Relaxed structures: Pd3Pt2Ni3

Hydrostatic pressure was applied to Pd3Pt2Ni3. The atoms and the lattice relaxed at each pressure.

Pd3Pt2Ni3 (R3m), at 4 GPa, spin-polarized, relaxed in PBEsol:
{"group": "R3m", "cell": {"a": 2.675, "c": 50.821}, "sites": [["Ni", "3a", 0, 0, 0.2498], ["Ni", "3a", 0, 0, 0.5023], ["Ni", "3a", 0, 0, 0.9981], ["Pd", "3a", 0, 0, 0.3715], ["Pd", "3a", 0, 0, 0.7496], ["Pd", "3a", 0, 0, 0.876], ["Pt", "3a", 0, 0, 0.1286], ["Pt", "3a", 0, 0, 0.624]]}

Pd3Pt2Ni3 (R3m), at 4 GPa, spin-polarized, relaxed in r2SCAN:
{"group": "R3m", "cell": {"a": 2.697, "c": 51.357}, "sites": [["Ni", "3a", 0, 0, 0.2497], ["Ni", "3a", 0, 0, 0.5021], ["Ni", "3a", 0, 0, 0.9984], ["Pd", "3a", 0, 0, 0.3712], ["Pd", "3a", 0, 0, 0.7496], ["Pd", "3a", 0, 0, 0.876], ["Pt", "3a", 0, 0, 0.1288], ["Pt", "3a", 0, 0, 0.624]]}

Pd3Pt2Ni3 (R3m), at 8 GPa, spin-polarized, relaxed in PBEsol:
{"group": "R3m", "cell": {"a": 2.661, "c": 50.547}, "sites": [["Ni", "3a", 0, 0, 0.2498], ["Ni", "3a", 0, 0, 0.5024], ["Ni", "3a", 0, 0, 0.9981], ["Pd", "3a", 0, 0, 0.3715], ["Pd", "3a", 0, 0, 0.7496], ["Pd", "3a", 0, 0, 0.876], ["Pt", "3a", 0, 0, 0.1286], ["Pt", "3a", 0, 0, 0.624]]}

Pd3Pt2Ni3 (R3m), at 8 GPa, spin-polarized, relaxed in r2SCAN:
{"group": "R3m", "cell": {"a": 2.683, "c": 51.041}, "sites": [["Ni", "3a", 0, 0, 0.2497], ["Ni", "3a", 0, 0, 0.5022], ["Ni", "3a", 0, 0, 0.9984], ["Pd", "3a", 0, 0, 0.3713], ["Pd", "3a", 0, 0, 0.7496], ["Pd", "3a", 0, 0, 0.876], ["Pt", "3a", 0, 0, 0.1288], ["Pt", "3a", 0, 0, 0.624]]}

Pd3Pt2Ni3 (R3m), at 12 GPa, spin-polarized, relaxed in PBEsol:
{"group": "R3m", "cell": {"a": 2.649, "c": 50.294}, "sites": [["Ni", "3a", 0, 0, 0.0019], ["Ni", "3a", 0, 0, 0.4976], ["Ni", "3a", 0, 0, 0.7502], ["Pd", "3a", 0, 0, 0.124], ["Pd", "3a", 0, 0, 0.2504], ["Pd", "3a", 0, 0, 0.6285], ["Pt", "3a", 0, 0, 0.376], ["Pt", "3a", 0, 0, 0.8715]]}

Pd3Pt2Ni3 (R3m), at 12 GPa, spin-polarized, relaxed in r2SCAN:
{"group": "R3m", "cell": {"a": 2.669, "c": 50.751}, "sites": [["Ni", "3a", 0, 0, 0.2497], ["Ni", "3a", 0, 0, 0.5022], ["Ni", "3a", 0, 0, 0.9985], ["Pd", "3a", 0, 0, 0.3713], ["Pd", "3a", 0, 0, 0.7495], ["Pd", "3a", 0, 0, 0.876], ["Pt", "3a", 0, 0, 0.1288], ["Pt", "3a", 0, 0, 0.624]]}

Pd3Pt2Ni3 (R3m), at 16 GPa, spin-polarized, relaxed in PBEsol:
{"group": "R3m", "cell": {"a": 2.637, "c": 50.058}, "sites": [["Ni", "3a", 0, 0, 0.0018], ["Ni", "3a", 0, 0, 0.4976], ["Ni", "3a", 0, 0, 0.7503], ["Pd", "3a", 0, 0, 0.124], ["Pd", "3a", 0, 0, 0.2504], ["Pd", "3a", 0, 0, 0.6285], ["Pt", "3a", 0, 0, 0.376], ["Pt", "3a", 0, 0, 0.8715]]}

Pd3Pt2Ni3 (R3m), at 16 GPa, spin-polarized, relaxed in r2SCAN:
{"group": "R3m", "cell": {"a": 2.656, "c": 50.484}, "sites": [["Ni", "3a", 0, 0, 0.0015], ["Ni", "3a", 0, 0, 0.4978], ["Ni", "3a", 0, 0, 0.7503], ["Pd", "3a", 0, 0, 0.124], ["Pd", "3a", 0, 0, 0.2505], ["Pd", "3a", 0, 0, 0.6287], ["Pt", "3a", 0, 0, 0.376], ["Pt", "3a", 0, 0, 0.8713]]}
